Relaxed structures: RhPt2

Films of RhPt2 were cut with (001) or (101) faces. Each has the bulk's composition, and bare surfaces. Indices refer to the conventional cell of the ordered crystal (I41/amd). On the cubic axes of the simpler crystal in which Rh and Pt aren't told apart, (001) is of the type {100} and (101) is of the type {610}. The in-plane lattice was held at the bulk's, and all atoms relaxed.

RhPt2 (I41/amd), relaxed in r2SCAN:
{"group": "I4_1/amd", "origin": 2, "cell": {"a": 3.894, "c": 23.376}, "sites": [["Pt", "8e", 0, 0.25, 0.125], ["Pt", "8e", 0, 0.25, 0.2909], ["Rh", "8e", 0, 0.25, 0.7903]]}

RhPt2 (I41/amd), relaxed in PBEsol:
{"group": "I4_1/amd", "origin": 2, "cell": {"a": 3.871, "c": 23.248}, "sites": [["Pt", "8e", 0, 0.25, 0.125], ["Pt", "8e", 0, 0.25, 0.791], ["Rh", "8e", 0, 0.25, 0.2905]]}

The (001) surface of RhPt2 (I41/amd), 11.6 Å film, relaxed in r2SCAN:
12
Lattice="3.8936 0 0 0 3.8936 0 0 0 22.7457" pbc="T T F"
Pt 1.947 0 6.533
Rh 0 1.947 6.568
Pt 1.947 1.947 8.446
Pt 0 0 8.453
Pt 1.947 0 10.414
Rh 0 1.947 10.408
Pt 0 0 12.332
Rh 1.947 1.947 12.337
Pt 1.947 0 14.293
Pt 0 1.947 14.3
Pt 0 0 16.212
Rh 1.947 1.947 16.177

The (001) surface of RhPt2 (I41/amd), 11.6 Å film, relaxed in PBEsol:
12
Lattice="3.871 0 0 0 3.871 0 0 0 22.7457" pbc="T T F"
Pt 1.935 0 6.559
Rh 0 1.935 6.593
Pt 0 0 8.468
Pt 1.935 1.935 8.463
Pt 1.935 0 10.419
Rh 0 1.935 10.414
Pt 0 0 12.326
Rh 1.935 1.935 12.332
Pt 1.935 0 14.278
Pt 0 1.935 14.283
Pt 0 0 16.187
Rh 1.935 1.935 16.152

The (101) surface of RhPt2 (I41/amd), 7.6 Å film, relaxed in r2SCAN:
24
Lattice="3.8936 0 0 -1.9468 11.8491 0 0 0 20.3209" pbc="T T F"
Pt 0 3.572 6.697
Pt 1.947 5.453 6.908
Pt 0 7.354 7.213
Rh 1.947 9.264 7.518
Pt 0 11.22 7.797
Rh 0 1.277 8.046
Rh 1.947 3.101 8.367
Pt 0 5.13 8.819
Rh 1.947 7.084 9.073
Pt 0 8.964 9.359
Pt 1.947 10.939 9.646
Pt 1.947 1.009 10.008
Pt 0 2.843 10.313
Pt 1.947 4.762 10.675
Pt 0 6.737 10.962
Rh 1.947 8.618 11.248
Pt 0 10.571 11.502
Rh 0 0.751 11.954
Rh 1.947 2.575 12.274
Pt 0 4.481 12.524
Rh 1.947 6.437 12.803
Pt 0 8.348 13.108
Pt 1.947 10.249 13.413
Pt 1.947 0.28 13.624

The (101) surface of RhPt2 (I41/amd), 7.6 Å film, relaxed in PBEsol:
24
Lattice="3.871 0 0 -1.9355 11.7844 0 0 0 20.3209" pbc="T T F"
Pt 0 3.55 6.707
Pt 1.935 5.418 6.925
Pt 0 7.311 7.226
Rh 1.935 9.213 7.531
Pt 0 11.157 7.809
Rh 0 1.271 8.068
Rh 1.936 3.095 8.383
Pt 0 5.103 8.822
Rh 1.936 7.043 9.076
Pt 0 8.913 9.358
Pt 1.936 10.872 9.651
Pt 1.936 1.001 10.002
Pt 0 2.83 10.319
Pt 1.936 4.744 10.67
Pt 0 6.702 10.963
Rh 1.935 8.573 11.245
Pt 0 10.512 11.499
Rh 0 0.736 11.938
Rh 1.935 2.56 12.253
Pt 0 4.459 12.512
Rh 1.935 6.403 12.79
Pt 0 8.305 13.095
Pt 1.936 10.198 13.396
Pt 1.935 0.281 13.614
